Relaxed structures: SrCF

In SrCF, every C atom was replaced by Si or Ge. Each began in the structure of SrCF, and the atoms and the lattice relaxed within its symmetry.

SrCF (C2/m), relaxed in LDA (VASP):
{"group": "C2/m", "cell": {"a": 7.031, "b": 4.006, "c": 7.11, "beta": 95.89}, "sites": [["C", "4i", 0.0492, 0.5, 0.9316], ["F", "4i", 0.1784, 0, 0.6136], ["Sr", "4i", 0.1445, 0, 0.2679]]}

SrCF (C2/m), relaxed in HSEsol (VASP):
{"group": "C2/m", "cell": {"a": 7.141, "b": 4.058, "c": 7.169, "beta": 95.66}, "sites": [["C", "4i", 0.0492, 0.5, 0.9328], ["F", "4i", 0.1777, 0, 0.6137], ["Sr", "4i", 0.1459, 0, 0.2669]]}

SrSiF (R-3m), relaxed in HSE06 (VASP):
{"group": "R-3m", "cell": {"a": 3.991, "c": 26.287}, "sites": [["F", "6c", 0, 0, 0.1977], ["Si", "6c", 0, 0, 0.3498], ["Sr", "6c", 0, 0, 0.1006]]}

SrSiF (R-3m), relaxed in PBEsol (GPAW):
{"group": "R-3m", "cell": {"a": 3.977, "c": 25.895}, "sites": [["F", "6c", 0, 0, 0.1978], ["Si", "6c", 0, 0, 0.3501], ["Sr", "6c", 0, 0, 0.1006]]}

SrSiF (R-3m), relaxed in HSEsol (VASP):
{"group": "R-3m", "cell": {"a": 3.961, "c": 25.916}, "sites": [["F", "6c", 0, 0, 0.1975], ["Si", "6c", 0, 0, 0.3499], ["Sr", "6c", 0, 0, 0.1009]]}

SrGeF (R-3m), relaxed in LDA (VASP):
{"group": "R-3m", "cell": {"a": 4.018, "c": 25.364}, "sites": [["F", "6c", 0, 0, 0.198], ["Ge", "6c", 0, 0, 0.3532], ["Sr", "6c", 0, 0, 0.1017]]}

SrGeF (R-3m), relaxed in HSEsol (VASP):
{"group": "R-3m", "cell": {"a": 4.046, "c": 25.807}, "sites": [["F", "6c", 0, 0, 0.1978], ["Ge", "6c", 0, 0, 0.3526], ["Sr", "6c", 0, 0, 0.1017]]}
